Relaxed structures: SnGe

Hydrostatic pressure was applied to SnGe. The atoms and the lattice relaxed at each pressure.

SnGe (P-3m1), relaxed in WC (GPAW):
{"group": "P-3m1", "cell": {"a": 4.288, "c": 7.199}, "sites": [["Ge", "2d", "1/3", "2/3", 0.5491], ["Sn", "2d", "1/3", "2/3", 0.9174]]}

SnGe (P-3m1), relaxed in vdW-DF3-opt1 (Quantum ESPRESSO):
{"group": "P-3m1", "cell": {"a": 4.277, "c": 7.193}, "sites": [["Ge", "2d", "1/3", "2/3", 0.5494], ["Sn", "2d", "1/3", "2/3", 0.9173]]}

SnGe (P-3m1), relaxed in r2SCAN+SOC (our DFT code):
{"group": "P-3m1", "cell": {"a": 4.312, "c": 7.208}, "sites": [["Ge", "2d", "1/3", "2/3", 0.5502], ["Sn", "2d", "1/3", "2/3", 0.9191]]}

SnGe (P-3m1), relaxed in HSE06 (our DFT code):
{"group": "P-3m1", "cell": {"a": 4.32, "c": 7.184}, "sites": [["Ge", "2d", "1/3", "2/3", 0.5508], ["Sn", "2d", "1/3", "2/3", 0.9211]]}

SnGe (P-3m1), relaxed in optB88-vdW (CP2K):
{"group": "P-3m1", "cell": {"a": 4.408, "c": 7.352}, "sites": [["Ge", "2d", "1/3", "2/3", 0.5506], ["Sn", "2d", "1/3", "2/3", 0.9208]]}

SnGe (P-3m1), at 1 GPa, relaxed in r2SCAN (our DFT code):
{"group": "P-3m1", "cell": {"a": 4.282, "c": 7.175}, "sites": [["Ge", "2d", "1/3", "2/3", 0.55], ["Sn", "2d", "1/3", "2/3", 0.9183]]}

SnGe (P-3m1), at 1 GPa, relaxed in PBEsol (our DFT code):
{"group": "P-3m1", "cell": {"a": 4.254, "c": 7.176}, "sites": [["Ge", "2d", "1/3", "2/3", 0.5491], ["Sn", "2d", "1/3", "2/3", 0.9164]]}

SnGe (P-3m1), at 1 GPa, relaxed in WC (GPAW):
{"group": "P-3m1", "cell": {"a": 4.256, "c": 7.165}, "sites": [["Ge", "2d", "1/3", "2/3", 0.5489], ["Sn", "2d", "1/3", "2/3", 0.9166]]}

SnGe (P-3m1), at 1 GPa, relaxed in vdW-DF3-opt1 (Quantum ESPRESSO):
{"group": "P-3m1", "cell": {"a": 4.245, "c": 7.159}, "sites": [["Ge", "2d", "1/3", "2/3", 0.5492], ["Sn", "2d", "1/3", "2/3", 0.9165]]}

SnGe (P-3m1), at 1 GPa, relaxed in r2SCAN+SOC (our DFT code):
{"group": "P-3m1", "cell": {"a": 4.28, "c": 7.174}, "sites": [["Ge", "2d", "1/3", "2/3", 0.5499], ["Sn", "2d", "1/3", "2/3", 0.9183]]}

SnGe (P-3m1), at 1 GPa, relaxed in HSE06 (our DFT code):
{"group": "P-3m1", "cell": {"a": 4.29, "c": 7.149}, "sites": [["Ge", "2d", "1/3", "2/3", 0.5504], ["Sn", "2d", "1/3", "2/3", 0.9202]]}

SnGe (P-3m1), at 1 GPa, relaxed in optB88-vdW (CP2K):
{"group": "P-3m1", "cell": {"a": 4.37, "c": 7.303}, "sites": [["Ge", "2d", "1/3", "2/3", 0.5504], ["Sn", "2d", "1/3", "2/3", 0.9201]]}

SnGe (P-3m1), at 2 GPa, relaxed in r2SCAN (our DFT code):
{"group": "P-3m1", "cell": {"a": 4.253, "c": 7.144}, "sites": [["Ge", "2d", "1/3", "2/3", 0.5497], ["Sn", "2d", "1/3", "2/3", 0.9176]]}

SnGe (P-3m1), at 2 GPa, relaxed in PBEsol (our DFT code):
{"group": "P-3m1", "cell": {"a": 4.225, "c": 7.144}, "sites": [["Ge", "2d", "1/3", "2/3", 0.5488], ["Sn", "2d", "1/3", "2/3", 0.9157]]}

SnGe (P-3m1), at 2 GPa, relaxed in WC (GPAW):
{"group": "P-3m1", "cell": {"a": 4.228, "c": 7.135}, "sites": [["Ge", "2d", "1/3", "2/3", 0.5487], ["Sn", "2d", "1/3", "2/3", 0.9158]]}

SnGe (P-3m1), at 2 GPa, relaxed in vdW-DF3-opt1 (Quantum ESPRESSO):
{"group": "P-3m1", "cell": {"a": 4.216, "c": 7.128}, "sites": [["Ge", "2d", "1/3", "2/3", 0.5489], ["Sn", "2d", "1/3", "2/3", 0.9157]]}

SnGe (P-3m1), at 2 GPa, relaxed in r2SCAN+SOC (our DFT code):
{"group": "P-3m1", "cell": {"a": 4.251, "c": 7.144}, "sites": [["Ge", "2d", "1/3", "2/3", 0.5497], ["Sn", "2d", "1/3", "2/3", 0.9176]]}

SnGe (P-3m1), at 2 GPa, relaxed in HSE06 (our DFT code):
{"group": "P-3m1", "cell": {"a": 4.261, "c": 7.119}, "sites": [["Ge", "2d", "1/3", "2/3", 0.5501], ["Sn", "2d", "1/3", "2/3", 0.9194]]}

SnGe (P-3m1), at 2 GPa, relaxed in optB88-vdW (CP2K):
{"group": "P-3m1", "cell": {"a": 4.335, "c": 7.259}, "sites": [["Ge", "2d", "1/3", "2/3", 0.5502], ["Sn", "2d", "1/3", "2/3", 0.9195]]}

SnGe (P-3m1), at 4 GPa, relaxed in r2SCAN (our DFT code):
{"group": "P-3m1", "cell": {"a": 4.2, "c": 7.094}, "sites": [["Ge", "2d", "1/3", "2/3", 0.5493], ["Sn", "2d", "1/3", "2/3", 0.916]]}

SnGe (P-3m1), at 4 GPa, relaxed in PBEsol (our DFT code):
{"group": "P-3m1", "cell": {"a": 4.172, "c": 7.09}, "sites": [["Ge", "2d", "1/3", "2/3", 0.5483], ["Sn", "2d", "1/3", "2/3", 0.9142]]}

SnGe (P-3m1), at 4 GPa, relaxed in WC (GPAW):
{"group": "P-3m1", "cell": {"a": 4.175, "c": 7.082}, "sites": [["Ge", "2d", "1/3", "2/3", 0.5483], ["Sn", "2d", "1/3", "2/3", 0.9144]]}

SnGe (P-3m1), at 4 GPa, relaxed in vdW-DF3-opt1 (Quantum ESPRESSO):
{"group": "P-3m1", "cell": {"a": 4.164, "c": 7.076}, "sites": [["Ge", "2d", "1/3", "2/3", 0.5485], ["Sn", "2d", "1/3", "2/3", 0.9143]]}

SnGe (P-3m1), at 4 GPa, relaxed in r2SCAN+SOC (our DFT code):
{"group": "P-3m1", "cell": {"a": 4.199, "c": 7.091}, "sites": [["Ge", "2d", "1/3", "2/3", 0.5493], ["Sn", "2d", "1/3", "2/3", 0.9162]]}

SnGe (P-3m1), at 4 GPa, relaxed in HSE06 (our DFT code):
{"group": "P-3m1", "cell": {"a": 4.21, "c": 7.064}, "sites": [["Ge", "2d", "1/3", "2/3", 0.5494], ["Sn", "2d", "1/3", "2/3", 0.9179]]}

SnGe (P-3m1), at 4 GPa, relaxed in optB88-vdW (CP2K):
{"group": "P-3m1", "cell": {"a": 4.273, "c": 7.186}, "sites": [["Ge", "2d", "1/3", "2/3", 0.5498], ["Sn", "2d", "1/3", "2/3", 0.9182]]}
